Relaxed structures: VMn

The amount of Mo in VMn was varied, by putting it in place of one Mn atom in cells of 32, 16 and 8 atoms. In each cell the atoms and the lattice relaxed.

Mo substituting for Mn in VMn (Pm-3m), 6.25% Mo, relaxed in PBE (Quantum ESPRESSO):
{"group": "Fm-3m", "cell": {"a": 11.543}, "sites": [["Mn", "4b", 0, 0, 0.5], ["Mn", "8c", 0.25, 0.25, 0.25], ["Mn", "24d", 0, 0.25, 0.25], ["Mn", "24e", 0, 0, 0.2531], ["Mo", "4a", 0, 0, 0], ["V", "32f", 0.1243, 0.1243, 0.3757], ["V", "32f", 0.1269, 0.1269, 0.1269]]}

Mo substituting for Mn in VMn (Pm-3m), 12.5% Mo, spin-polarized, relaxed in PBE (Quantum ESPRESSO):
{"group": "Pm-3m", "cell": {"a": 5.805}, "sites": [["Mn", "1b", 0.5, 0.5, 0.5], ["Mn", "3c", 0, 0.5, 0.5], ["Mn", "3d", 0, 0, 0.5], ["Mo", "1a", 0, 0, 0], ["V", "8g", 0.2527, 0.2527, 0.2527]]}

Mo substituting for Mn in VMn (Pm-3m), 25% Mo, spin-polarized, relaxed in PBE (Quantum ESPRESSO) (doubtful):
{"group": "Im-3m", "cell": {"a": 5.868}, "sites": [["Mn", "6b", 0, 0, 0.5], ["Mo", "2a", 0, 0, 0], ["V", "8c", 0.25, 0.25, 0.25]]}
